Relaxed structures: PbSnO3

In PbSnO3, a fraction x of the Sn atoms was replaced by Zr. Every composition used one cell of 10 atoms with 2 of these sites, and the atoms and the lattice relaxed.

PbSnO3 (R3c), relaxed in HSE06 (VASP):
{"group": "R3c", "cell": {"a": 5.774, "c": 14.17}, "sites": [["O", "18b", 0.1293, 0.3486, 0.3019], ["Pb", "6a", 0, 0, 0.498], ["Sn", "6a", 0, 0, 0.2298]]}

PbSnO3 (R3c), relaxed in PBEsol (VASP):
{"group": "R3c", "cell": {"a": 5.788, "c": 14.108}, "sites": [["O", "18b", 0.0154, 0.4501, 0.0305], ["Pb", "6a", 0, 0, 0.0053], ["Sn", "6a", 0, 0, 0.2697]]}

PbSnO3 (R3c), relaxed in BEEF-vdW (VASP):
{"group": "R3c", "cell": {"a": 5.881, "c": 14.338}, "sites": [["O", "18b", 0.0134, 0.4486, 0.0299], ["Pb", "6a", 0, 0, 0.0067], ["Sn", "6a", 0, 0, 0.2701]]}

PbSnO3 (R3c), relaxed in LDA (GPAW):
{"group": "R3c", "cell": {"a": 5.714, "c": 13.921}, "sites": [["O", "18b", 0.0156, 0.4528, 0.0306], ["Pb", "6a", 0, 0, 0.0053], ["Sn", "6a", 0, 0, 0.2696]]}

Pb2ZrSnO6 (R3), relaxed in PBEsol (VASP):
{"group": "R3", "cell": {"a": 5.805, "c": 14.282}, "sites": [["O", "9b", 0.1191, 0.7738, 0.8016], ["O", "9b", 0.1227, 0.3462, 0.3032], ["Pb", "3a", 0, 0, 0.4954], ["Pb", "3a", 0, 0, 0.9981], ["Sn", "3a", 0, 0, 0.7285], ["Zr", "3a", 0, 0, 0.2303]]}

Pb2ZrSnO6 (R3), relaxed in r2SCAN (VASP):
{"group": "R3", "cell": {"a": 5.825, "c": 14.364}, "sites": [["O", "9b", 0.1262, 0.7812, 0.8007], ["O", "9b", 0.1308, 0.3476, 0.3028], ["Pb", "3a", 0, 0, 0.0001], ["Pb", "3a", 0, 0, 0.4971], ["Sn", "3a", 0, 0, 0.7283], ["Zr", "3a", 0, 0, 0.2306]]}

Pb2ZrSnO6 (R3), relaxed in BEEF-vdW (VASP):
{"group": "R3", "cell": {"a": 5.892, "c": 14.502}, "sites": [["O", "9b", 0.0108, 0.458, 0.0298], ["O", "9b", 0.0108, 0.5567, 0.5315], ["Pb", "3a", 0, 0, 0.0024], ["Pb", "3a", 0, 0, 0.5058], ["Sn", "3a", 0, 0, 0.2716], ["Zr", "3a", 0, 0, 0.7695]]}

Pb2ZrSnO6 (R3), relaxed in LDA (GPAW):
{"group": "R3", "cell": {"a": 5.737, "c": 14.097}, "sites": [["O", "9b", 0.0125, 0.5586, 0.532], ["O", "9b", 0.0137, 0.458, 0.0303], ["Pb", "3a", 0, 0, 0.0015], ["Pb", "3a", 0, 0, 0.5044], ["Sn", "3a", 0, 0, 0.2712], ["Zr", "3a", 0, 0, 0.7692]]}

PbZrO3 (R3c), relaxed in HSE06 (VASP) (doubtful: two programs disagree under PBEsol):
{"group": "R3c", "cell": {"a": 5.881, "c": 14.626}, "sites": [["O", "18b", 0.0167, 0.4886, 0.0355], ["Pb", "6a", 0, 0, 0.4917], ["Zr", "6a", 0, 0, 0.2685]]}

PbZrO3 (R3c), relaxed in BEEF-vdW (VASP):
{"group": "R3c", "cell": {"a": 5.927, "c": 14.687}, "sites": [["O", "18b", 0.0123, 0.4607, 0.0332], ["Pb", "6a", 0, 0, 0.4987], ["Zr", "6a", 0, 0, 0.2682]]}

PbZrO3 (R3c), relaxed in LDA (GPAW):
{"group": "R3c", "cell": {"a": 5.779, "c": 14.227}, "sites": [["O", "18b", 0.0161, 0.4578, 0.0335], ["Pb", "6a", 0, 0, 0.4984], ["Zr", "6a", 0, 0, 0.2676]]}
